Computed properties of InGa3Al4P8 (R3m)

The starting structure is that of GaP (F-43m), with 1/2 of the Ga replaced by Al and 1/8 of the Ga replaced by In in one ordered arrangement.

How was it computed?
We optimised the atoms and lattice with plane-wave r2SCAN in our DFT code, keeping the symmetry. We then ran the hybrid HSE06 (our DFT code) on the result.

Computing times, on virtual CPUs of a shared AMD EPYC server
Method | k-points | One run
r2SCAN (our DFT code) | 7×7×7 | 3 min on 1 CPU
MVS (VASP) | 7×7×7 | not given
HSE06 (our DFT code) | 4×4×4 | 80 s on 4 CPUs
DD-RSH-CAM (our DFT code) | 4×4×4 | 2.1 min on 4 CPUs
One run is the wall time to compute the 16-atom cell from scratch, at fixed geometry with those k-points, plus any analysis of its bands, orbitals and charges, which differs between methods. One run of DD-RSH-CAM (our DFT code) leaves out the run for its permittivity.

The formation energy's elemental references include orthorhombic P. For the thermal conductivity, force constants were fitted to randomly displaced supercells, with k-meshes of their own, for the phonons' Boltzmann equation with three-phonon, four-phonon and isotope scattering. The crystal is perfect, ordered and at its 0 K volume, and conduction and scattering by electrons are left out. With r2SCAN or PBEsol, half of about 90 measured crystals came within a fifth and nine in ten within a factor of 2, not counting the softest and most anharmonic, for which no value is given. A random alloy can conduct several times less than an ordered one, and tens of times less if its masses differ widely. A learned potential lacks long-range dipole forces, and is typically 10 to 25% from DFT.

Where are the atoms?
data_InGa3Al4P8
_symmetry_space_group_name_H-M 'R3m'
_symmetry_Int_Tables_number 160
_cell_length_a 3.903
_cell_length_b 3.903
_cell_length_c 76.607
_cell_angle_alpha 90
_cell_angle_beta 90
_cell_angle_gamma 120
loop_
_atom_site_label
_atom_site_fract_x
_atom_site_fract_y
_atom_site_fract_z
Al1 0 0 0.623
Al2 0 0 0.5001
Al3 0 0 0.7514
Al4 0 0 0.377
P1 0 0 0.9663
P2 0 0 0.5921
P3 0 0 0.2178
P4 0 0 0.8435
P5 0 0 0.4692
P6 0 0 0.0948
P7 0 0 0.7204
P8 0 0 0.3463
Ga1 0 0 0.2486
Ga2 0 0 0.8744
Ga3 0 0 0.1257
In1 0 0 0.9996

What does the calculation predict?
Property | r2SCAN | HSE06
Band gap (eV) | 1.50 | 1.86
Formation energy (eV/atom) | −0.602 | n/a
Volume per atom (Å³) | 21.05 | n/a
Mean lattice thermal conductivity at 300 K (W/(m K)) | 33.9 | n/a

In r2SCAN the gap is indirect; the valence edge is mainly P p; the conduction edge is mainly Al p and P s. mBJ in the program VASP has no result, as it failed a test of convergence.

What is known of its stability?
At 0 K, r2SCAN finds no imaginary vibration at the zone centre.